Computed properties of MgMn4S4Te (I-4m2)

MgMn4S4Te was derived from MgCd4S4Te (I-4m2; itself made from CdS by substitution) by replacing Cd by Mn.

r2SCAN: meta-GGA DFT (VASP), gave the structure
HSE06: hybrid DFT (VASP), at the r2SCAN geometry
PBEsol: plane-wave DFT (VASP), relaxed for itself
PBEsol+SOC: plane-wave DFT (VASP), at the r2SCAN geometry

Computing times, on virtual CPUs of a shared Intel Xeon server
Method | k-points | One run
r2SCAN (VASP) | 7×7×7 | 5 min on 16 CPUs
PBEsol (VASP) | 7×7×7 | 6.8 min on 4 CPUs
PBEsol+SOC (VASP) | 7×7×7 | 9.8 min on 16 CPUs
MS2 (VASP) | 7×7×7 | 36 min on 6 CPUs
TASK (VASP) | 7×7×7 | 7.6 min on 8 CPUs
HSE06 (VASP) | 4×4×4 | 25 min on 16 CPUs
One run is the wall time to compute the 10-atom cell from scratch, at fixed geometry with those k-points, plus any analysis of its bands, orbitals and charges, which differs between methods.

The formation energy's elemental references include antiferromagnetic fcc Mn and the S8 molecule. The density of states is a broadened average over interpolated bands, and can be 20% or more from the value at the Fermi level itself. The spins were started parallel, and another order may lie lower.

The crystal is tetragonal (I-4m2). Its primitive cell in extended XYZ format, in Å:
10
Lattice="0 -4.1099 0 -4.1099 0 0 2.055 -2.055 -14.3109" pbc="T T T"
Mg 0 0 0
S -2.055 -4.11 -10.285
S -2.055 -4.11 -4.026
S 0 -2.055 -1.351
S 0 -2.055 -12.96
Mn 0 -4.11 -11.634
Mn -2.055 -2.055 -8.938
Mn 0 -4.11 -5.373
Mn -2.055 -2.055 -2.677
Te 0 -2.055 -7.155

At 0 K, the machine-learned potential MACE-MPA-0 finds no imaginary vibration in a supercell of 40 atoms.

Property | r2SCAN | HSE06 | PBEsol | PBEsol+SOC
Band gap (eV) | 0.48 | 1.50 | 0.00 | 0.00
Formation energy (eV/atom) | −1.053 | n/a | −0.469 | n/a
Spin moment per atom (μB) | 2.00 | 2.00 | 1.91 | 1.96
Volume per atom (Å³) | 24.17 | n/a | 22.72 | n/a
Density of states at E_F (states/eV per atom) | n/a | n/a | 0.40 | 0.29

In r2SCAN the valence edge is mainly Te p and Mn d; the conduction edge is mainly Mn d.